Relaxed structures: Ga2Al2PSb3

One point defect at a time was put into Ga2Al2PSb3: Sb vacancy (next to 2 Al and 2 Ga); H interstitial. The perfect cell has 32 atoms. Its lattice was held, and the atoms relaxed.

A neutral Sb vacancy (next to 2 Al and 2 Ga) in Ga2Al2PSb3 (P-4m2), 32-atom cell, spin-polarized, relaxed in PBEsol (VASP):
{"group": "Imm2", "cell": {"a": 8.448, "b": 8.448, "c": 23.916}, "sites": [["Al", "4c", 0.2401, 0, 0.8122], ["Al", "4c", 0.2496, 0.5, 0.817], ["Al", "4d", 0, 0.2538, 0.1861], ["Al", "4d", 0, 0.3046, 0.6725], ["Ga", "4c", 0.2415, 0, 0.5546], ["Ga", "4c", 0.2445, 0.5, 0.5569], ["Ga", "4d", 0, 0.2467, 0.9512], ["Ga", "4d", 0, 0.2553, 0.4464], ["P", "8e", 0.2437, 0.252, 0.5024], ["Sb", "2a", 0, 0, 0.1214], ["Sb", "2a", 0, 0, 0.3833], ["Sb", "2a", 0, 0, 0.6235], ["Sb", "2a", 0, 0, 0.8838], ["Sb", "2b", 0, 0.5, 0.117], ["Sb", "2b", 0, 0.5, 0.3766], ["Sb", "2b", 0, 0.5, 0.8854], ["Sb", "8e", 0.238, 0.2563, 0.7469]]}

A neutral H interstitial in Ga2Al2PSb3 (P-4m2), 32-atom cell, relaxed in PBEsol (VASP):
33
Lattice="0 8.4478 0 -8.4478 0 0 4.2239 4.2239 11.958" pbc="T T T"
Sb -4.289 4.214 0.058
Al -2.242 7.956 1.152
Al -2.173 4.041 1.649
Al -6.432 4.254 1.591
Al -6.469 8.543 1.696
Sb -2.123 1.787 3.04
Sb -6.391 2.202 3.243
Sb -2.133 6.234 3.172
Sb -6.338 6.367 3.183
Ga -4.174 2.122 4.672
Ga -0.11 2.125 4.717
Ga -0.012 6.358 4.737
Ga -4.215 6.356 4.765
P -4.212 4.217 5.978
P -0.041 4.243 5.976
P -4.237 8.494 5.979
P -0.015 8.469 5.978
Ga 2.098 4.221 7.19
Ga 2.096 8.465 7.218
Ga -2.119 8.563 7.238
Ga -2.116 4.18 7.283
Sb -2.197 6.397 8.712
Sb 2.086 6.344 8.772
Sb 2.219 10.586 8.783
Sb -1.781 10.577 8.915
Al -0.089 6.475 10.259
Al -4.036 10.626 10.306
Al -4.248 6.438 10.364
Al 0.497 10.695 10.803
Sb -4.208 4.295 11.897
Sb -0.257 4.486 11.957
Sb 4.127 8.55 11.957
H 1.896 10.781 11.957
